Relaxed structures: MoRu3Si2

In MoRu3Si2, one Ru atom in 12 (13-fold site) was replaced by Mn, Co or Pt. All runs used one cell of 24 atoms, in which the atoms and the lattice relaxed.

MoRu3Si2 (P4/mmm), relaxed in HSE12s:
{"group": "P4/mmm", "cell": {"a": 2.844, "c": 9.444}, "sites": [["Mo", "1a", 0, 0, 0], ["Ru", "1d", 0.5, 0.5, 0.5], ["Ru", "2h", 0.5, 0.5, 0.1967], ["Si", "2g", 0, 0, 0.3412]]}

MoRu3Si2 (P4/mmm), relaxed in HSE06:
{"group": "P4/mmm", "cell": {"a": 2.854, "c": 9.47}, "sites": [["Mo", "1a", 0, 0, 0], ["Ru", "1d", 0.5, 0.5, 0.5], ["Ru", "2h", 0.5, 0.5, 0.1964], ["Si", "2g", 0, 0, 0.3411]]}

Mn substituting for Ru (13-fold site) in MoRu3Si2 (P4/mmm), 1 in 12, relaxed in r2SCAN:
{"group": "I4mm", "cell": {"a": 5.733, "c": 18.909}, "sites": [["Mn", "2a", 0, 0, 0.3441], ["Mo", "8c", 0.2427, 0.2427, 0.2517], ["Ru", "2a", 0, 0, 0.1502], ["Ru", "2a", 0, 0, 0.4966], ["Ru", "2a", 0, 0, 0.6517], ["Ru", "2a", 0, 0, 0.8454], ["Ru", "2a", 0, 0, 0.9959], ["Ru", "4b", 0, 0.5, 0.0029], ["Ru", "4b", 0, 0.5, 0.1546], ["Ru", "4b", 0, 0.5, 0.35], ["Si", "8c", 0.2459, 0.2459, 0.4188], ["Si", "8c", 0.2495, 0.2495, 0.5797]]}

Mn substituting for Ru (13-fold site) in MoRu3Si2 (P4/mmm), 1 in 12, relaxed in PBEsol:
{"group": "I4mm", "cell": {"a": 5.723, "c": 18.808}, "sites": [["Mn", "2a", 0, 0, 0.3448], ["Mo", "8c", 0.2427, 0.2427, 0.2516], ["Ru", "2a", 0, 0, 0.152], ["Ru", "2a", 0, 0, 0.4987], ["Ru", "2a", 0, 0, 0.6538], ["Ru", "2a", 0, 0, 0.8461], ["Ru", "2a", 0, 0, 0.9983], ["Ru", "4b", 0, 0.5, 0.0007], ["Ru", "4b", 0, 0.5, 0.154], ["Ru", "4b", 0, 0.5, 0.3481], ["Si", "8c", 0.2462, 0.2462, 0.4191], ["Si", "8c", 0.2495, 0.2495, 0.5795]]}

Mn substituting for Ru (13-fold site) in MoRu3Si2 (P4/mmm), 1 in 12, relaxed in HSE12s:
{"group": "I4mm", "cell": {"a": 5.686, "c": 18.759}, "sites": [["Mn", "2a", 0, 0, 0.3438], ["Mo", "8c", 0.245, 0.245, 0.2516], ["Ru", "2a", 0, 0, 0.1506], ["Ru", "2a", 0, 0, 0.4972], ["Ru", "2a", 0, 0, 0.6518], ["Ru", "2a", 0, 0, 0.8459], ["Ru", "2a", 0, 0, 0.9963], ["Ru", "4b", 0, 0.5, 0.0027], ["Ru", "4b", 0, 0.5, 0.1542], ["Ru", "4b", 0, 0.5, 0.3502], ["Si", "8c", 0.2443, 0.2443, 0.4188], ["Si", "8c", 0.2499, 0.2499, 0.5796]]}

Co substituting for Ru (13-fold site) in MoRu3Si2 (P4/mmm), 1 in 12, relaxed in r2SCAN:
{"group": "I4mm", "cell": {"a": 5.702, "c": 19.079}, "sites": [["Co", "2a", 0, 0, 0.351], ["Mo", "8c", 0.2495, 0.2495, 0.2502], ["Ru", "2a", 0, 0, 0.0002], ["Ru", "2a", 0, 0, 0.1526], ["Ru", "2a", 0, 0, 0.4986], ["Ru", "2a", 0, 0, 0.6514], ["Ru", "2a", 0, 0, 0.849], ["Ru", "4b", 0, 0.5, 0.1519], ["Ru", "4b", 0, 0.5, 0.3483], ["Ru", "4b", 0, 0.5, 0.4998], ["Si", "8c", 0.247, 0.247, 0.4202], ["Si", "8c", 0.2489, 0.2489, 0.0789]]}

Co substituting for Ru (13-fold site) in MoRu3Si2 (P4/mmm), 1 in 12, relaxed in PBEsol:
{"group": "I4mm", "cell": {"a": 5.691, "c": 19.003}, "sites": [["Co", "2a", 0, 0, 0.3503], ["Mo", "8c", 0.2496, 0.2496, 0.2503], ["Ru", "2a", 0, 0, 0.0003], ["Ru", "2a", 0, 0, 0.1534], ["Ru", "2a", 0, 0, 0.499], ["Ru", "2a", 0, 0, 0.6524], ["Ru", "2a", 0, 0, 0.8484], ["Ru", "4b", 0, 0.5, 0.1525], ["Ru", "4b", 0, 0.5, 0.3474], ["Ru", "4b", 0, 0.5, 0.4996], ["Si", "8c", 0.2469, 0.2469, 0.42], ["Si", "8c", 0.249, 0.249, 0.079]]}

Co substituting for Ru (13-fold site) in MoRu3Si2 (P4/mmm), 1 in 12, relaxed in HSE12s:
{"group": "I4mm", "cell": {"a": 5.651, "c": 18.965}, "sites": [["Co", "2a", 0, 0, 0.3515], ["Mo", "8c", 0.249, 0.249, 0.7498], ["Ru", "2a", 0, 0, 0.0001], ["Ru", "2a", 0, 0, 0.1521], ["Ru", "2a", 0, 0, 0.4972], ["Ru", "2a", 0, 0, 0.6503], ["Ru", "2a", 0, 0, 0.8491], ["Ru", "4b", 0, 0.5, 0.0005], ["Ru", "4b", 0, 0.5, 0.1518], ["Ru", "4b", 0, 0.5, 0.3493], ["Si", "8c", 0.2478, 0.2478, 0.4203], ["Si", "8c", 0.2488, 0.2488, 0.079]]}

Co substituting for Ru (13-fold site) in MoRu3Si2 (P4/mmm), 1 in 12, relaxed in HSE06:
{"group": "I4mm", "cell": {"a": 5.671, "c": 19.005}, "sites": [["Co", "2a", 0, 0, 0.3516], ["Mo", "8c", 0.2497, 0.2497, 0.7499], ["Ru", "2a", 0, 0, 0.0004], ["Ru", "2a", 0, 0, 0.1525], ["Ru", "2a", 0, 0, 0.498], ["Ru", "2a", 0, 0, 0.6509], ["Ru", "2a", 0, 0, 0.8492], ["Ru", "4b", 0, 0.5, 0.0001], ["Ru", "4b", 0, 0.5, 0.1517], ["Ru", "4b", 0, 0.5, 0.3488], ["Si", "8c", 0.2474, 0.2474, 0.4202], ["Si", "8c", 0.2489, 0.2489, 0.079]]}

Pt substituting for Ru (13-fold site) in MoRu3Si2 (P4/mmm), 1 in 12, relaxed in r2SCAN:
{"group": "I4mm", "cell": {"a": 5.721, "c": 19.277}, "sites": [["Mo", "8c", 0.2423, 0.2423, 0.7476], ["Pt", "2a", 0, 0, 0.3478], ["Ru", "2a", 0, 0, 0.0017], ["Ru", "2a", 0, 0, 0.1521], ["Ru", "2a", 0, 0, 0.4985], ["Ru", "2a", 0, 0, 0.6497], ["Ru", "2a", 0, 0, 0.8491], ["Ru", "4b", 0, 0.5, 0.0003], ["Ru", "4b", 0, 0.5, 0.1511], ["Ru", "4b", 0, 0.5, 0.3495], ["Si", "8c", 0.245, 0.245, 0.9231], ["Si", "8c", 0.2486, 0.2486, 0.0791]]}

Pt substituting for Ru (13-fold site) in MoRu3Si2 (P4/mmm), 1 in 12, relaxed in PBEsol:
{"group": "I4mm", "cell": {"a": 5.708, "c": 19.205}, "sites": [["Mo", "8c", 0.2432, 0.2432, 0.7477], ["Pt", "2a", 0, 0, 0.3471], ["Ru", "2a", 0, 0, 0.0016], ["Ru", "2a", 0, 0, 0.1526], ["Ru", "2a", 0, 0, 0.4987], ["Ru", "2a", 0, 0, 0.6506], ["Ru", "2a", 0, 0, 0.8484], ["Ru", "4b", 0, 0.5, 0.0003], ["Ru", "4b", 0, 0.5, 0.1517], ["Ru", "4b", 0, 0.5, 0.3488], ["Si", "8c", 0.2452, 0.2452, 0.9229], ["Si", "8c", 0.2489, 0.2489, 0.0792]]}

Pt substituting for Ru (13-fold site) in MoRu3Si2 (P4/mmm), 1 in 12, relaxed in HSE12s:
{"group": "I4mm", "cell": {"a": 5.68, "c": 19.129}, "sites": [["Mo", "8c", 0.2362, 0.2362, 0.7474], ["Pt", "2a", 0, 0, 0.3472], ["Ru", "2a", 0, 0, 0.0019], ["Ru", "2a", 0, 0, 0.1523], ["Ru", "2a", 0, 0, 0.4975], ["Ru", "2a", 0, 0, 0.6482], ["Ru", "2a", 0, 0, 0.8503], ["Ru", "4b", 0, 0.5, 0.0005], ["Ru", "4b", 0, 0.5, 0.1506], ["Ru", "4b", 0, 0.5, 0.3503], ["Si", "8c", 0.2452, 0.2452, 0.9229], ["Si", "8c", 0.2474, 0.2474, 0.0796]]}

Pt substituting for Ru (13-fold site) in MoRu3Si2 (P4/mmm), 1 in 12, relaxed in HSE06:
{"group": "I4mm", "cell": {"a": 5.698, "c": 19.187}, "sites": [["Mo", "8c", 0.2356, 0.2356, 0.7474], ["Pt", "2a", 0, 0, 0.3468], ["Ru", "2a", 0, 0, 0.0017], ["Ru", "2a", 0, 0, 0.1523], ["Ru", "2a", 0, 0, 0.4974], ["Ru", "2a", 0, 0, 0.6483], ["Ru", "2a", 0, 0, 0.85], ["Ru", "4b", 0, 0.5, 0.0008], ["Ru", "4b", 0, 0.5, 0.1508], ["Ru", "4b", 0, 0.5, 0.3505], ["Si", "8c", 0.2455, 0.2455, 0.9228], ["Si", "8c", 0.2472, 0.2472, 0.0796]]}
